Relaxed structures: TaMo2CuAl7

One point defect at a time was put into TaMo2CuAl7: Al vacancy (next to 7 Al, 3 Mo and 2 Ta); Mo vacancy (next to 9 Al and 3 Cu). The perfect cell has 33 atoms. Its lattice was held, and the atoms relaxed.

A neutral Al vacancy (next to 7 Al, 3 Mo and 2 Ta) in TaMo2CuAl7 (Cm), 33-atom cell, relaxed in PBEsol (VASP):
32
Lattice="4.6581 -5.5443 -0.0351 -4.6581 -5.5443 0.0351 1.9974 0 -9.5036" pbc="T T T"
Mo 2.067 -7.367 -9.485
Mo 2.067 -3.722 -9.485
Mo -2.596 -5.544 -9.417
Al 4.056 -5.544 -8.853
Al -0.61 -7.395 -8.789
Al -0.61 -3.694 -8.789
Al 1.262 -9.221 -7.876
Al 1.265 -5.544 -7.86
Al 1.262 -1.867 -7.876
Al 3.233 -7.396 -6.985
Al -1.401 -5.544 -6.963
Al 3.233 -3.692 -6.985
Ta 5.178 -5.544 -6.061
Ta 0.54 -7.403 -5.993
Ta 0.54 -3.685 -5.993
Al 2.415 -5.544 -5.152
Al 2.486 -9.331 -5.147
Al 2.486 -1.757 -5.147
Al -0.525 -9.222 -4.196
Al -0.525 -1.867 -4.196
Mo 1.426 -7.446 -3.464
Mo 1.426 -3.643 -3.464
Mo -3.385 -5.544 -3.388
Al -1.279 -7.255 -2.51
Al -1.279 -3.834 -2.51
Al 3.357 -5.544 -2.436
Al 0.701 -9.23 -1.658
Al 0.734 -5.544 -1.742
Al 0.701 -1.858 -1.658
Cu 2.728 -7.437 -0.929
Cu -1.95 -5.544 -0.856
Cu 2.728 -3.651 -0.929

A neutral Mo vacancy (next to 9 Al and 3 Cu) in TaMo2CuAl7 (Cm), 33-atom cell, relaxed in PBEsol (VASP):
32
Lattice="4.6581 -5.5443 -0.0351 -4.6581 -5.5443 0.0351 1.9974 0 -9.5036" pbc="T T T"
Mo 2.06 -7.378 -9.502
Mo 2.06 -3.711 -9.502
Al 3.967 -5.544 -8.757
Al -0.55 -7.509 -8.748
Al -0.55 -3.58 -8.748
Al 1.351 -9.392 -8.03
Al 1.351 -1.696 -8.03
Al 1.185 -5.544 -7.917
Al 3.22 -7.393 -6.974
Al 3.22 -3.696 -6.974
Al -1.374 -5.544 -6.86
Ta 0.503 -7.443 -6.149
Ta 5.181 -5.544 -6.112
Ta 0.503 -3.645 -6.149
Al 2.367 -9.215 -5.158
Al 2.319 -5.544 -5.18
Al 2.367 -1.874 -5.158
Al -0.399 -9.213 -4.251
Al -0.399 -1.876 -4.251
Al -0.397 -5.544 -4.247
Mo 1.437 -7.433 -3.357
Mo -3.214 -5.544 -3.391
Mo 1.437 -3.655 -3.357
Al 3.322 -5.544 -2.6
Al -1.308 -7.399 -2.395
Al -1.308 -3.69 -2.395
Al 0.783 -5.544 -1.679
Al 0.647 -9.408 -1.544
Al 0.647 -1.681 -1.544
Cu 2.733 -7.321 -0.902
Cu 2.733 -3.768 -0.902
Cu -2.001 -5.544 -0.82
